Relaxed structures: GdLuO3

Films of GdLuO3 with (001) faces were cut to different thicknesses. Each has the bulk's composition, and bare surfaces. Indices refer to the conventional cell of the ordered crystal (Pnma). The in-plane lattice was held at the bulk's, and all atoms relaxed.

GdLuO3 (Pnma), spin-polarized, relaxed in PBEsol:
{"group": "Pnma", "cell": {"a": 5.87, "b": 8.227, "c": 5.6}, "sites": [["Gd", "4c", 0.0566, 0.25, 0.4792], ["Lu", "4a", 0, 0, 0], ["O", "4c", 0.0691, 0.75, 0.1424], ["O", "8d", 0.192, 0.5758, 0.6886]]}

The (001) surface of GdLuO3 (Pnma), 5.6 Å film, spin-polarized, relaxed in PBEsol:
20
Lattice="5.87 0 0 0 8.2269 0 0 0 17.9121" pbc="T T F"
O 0.874 4.425 6.846
O 0.874 7.916 6.846
O 2.641 2.057 6.866
Lu 2.849 0.078 7.523
Lu 2.849 4.035 7.523
Gd 0.447 2.057 7.712
Gd 5.854 6.17 7.665
O 3.526 6.17 7.979
O 4.718 0.658 8.657
O 4.718 3.456 8.657
O 1.783 0.658 9.255
O 1.783 3.456 9.255
O 0.591 6.17 9.933
Gd 3.382 2.057 10.2
Gd 2.919 6.17 10.247
Lu 5.784 0.078 10.389
Lu 5.784 4.035 10.389
O 5.576 2.057 11.046
O 3.809 4.425 11.066
O 3.809 7.916 11.066

The (001) surface of GdLuO3 (Pnma), 8.4 Å film, spin-polarized, relaxed in PBEsol:
30
Lattice="5.87 0 0 0 8.2269 0 0 0 20.7119" pbc="T T F"
O 0.765 4.283 6.796
O 0.765 8.058 6.796
O 2.616 2.057 6.921
O 3.505 6.17 7.411
Gd 5.735 6.17 7.414
Lu 2.782 0.02 7.469
Lu 2.782 4.094 7.469
Gd 0.376 2.057 7.604
O 4.606 0.651 8.679
O 4.606 3.462 8.679
O 1.804 0.602 9.277
O 1.804 3.512 9.277
O 0.435 6.17 9.558
Gd 3.372 2.057 9.974
Lu 0 0 10.356
Lu 0 4.113 10.356
Gd 2.498 6.17 10.738
O 5.435 2.057 11.154
O 4.066 4.715 11.435
O 4.066 7.625 11.435
O 1.264 4.765 12.032
O 1.264 7.576 12.032
Gd 5.494 6.17 13.108
Lu 3.088 4.133 13.243
Lu 3.088 8.207 13.243
Gd 0.135 2.057 13.298
O 2.365 2.057 13.301
O 3.254 6.17 13.791
O 5.105 0.169 13.916
O 5.105 3.944 13.916

The (001) surface of GdLuO3 (Pnma), 11.2 Å film, spin-polarized, relaxed in PBEsol:
40
Lattice="5.87 0 0 0 8.2269 0 0 0 23.5117" pbc="T T F"
O 0.788 4.281 6.807
O 0.788 8.06 6.807
O 2.481 2.057 7.13
Gd 0.218 2.057 7.346
Gd 5.728 6.17 7.438
O 3.494 6.17 7.533
Lu 2.783 0.01 7.613
Lu 2.783 4.103 7.613
O 4.694 0.673 8.635
O 4.694 3.441 8.635
O 2.046 0.317 9.53
O 2.046 3.797 9.53
O 0.423 6.17 9.534
Gd 3.363 2.057 10.169
Lu 0.033 0.035 10.327
Lu 0.033 4.078 10.327
Gd 2.537 6.17 10.613
O 5.548 2.057 11.138
O 4.175 4.812 11.459
O 4.175 7.528 11.459
O 1.24 4.812 12.053
O 1.24 7.528 12.053
O 2.613 2.057 12.374
Gd 5.472 6.17 12.899
Lu 2.968 0.035 13.185
Lu 2.968 4.078 13.185
Gd 0.428 2.057 13.343
O 4.981 0.317 13.982
O 4.981 3.797 13.982
O 3.358 6.17 13.978
O 1.759 0.673 14.877
O 1.759 3.441 14.877
Lu 5.718 0.01 15.898
Lu 5.718 4.103 15.898
O 0.559 6.17 15.978
Gd 2.793 6.17 16.074
Gd 3.153 2.057 16.165
O 5.416 2.057 16.382
O 3.723 4.281 16.704
O 3.723 8.06 16.704
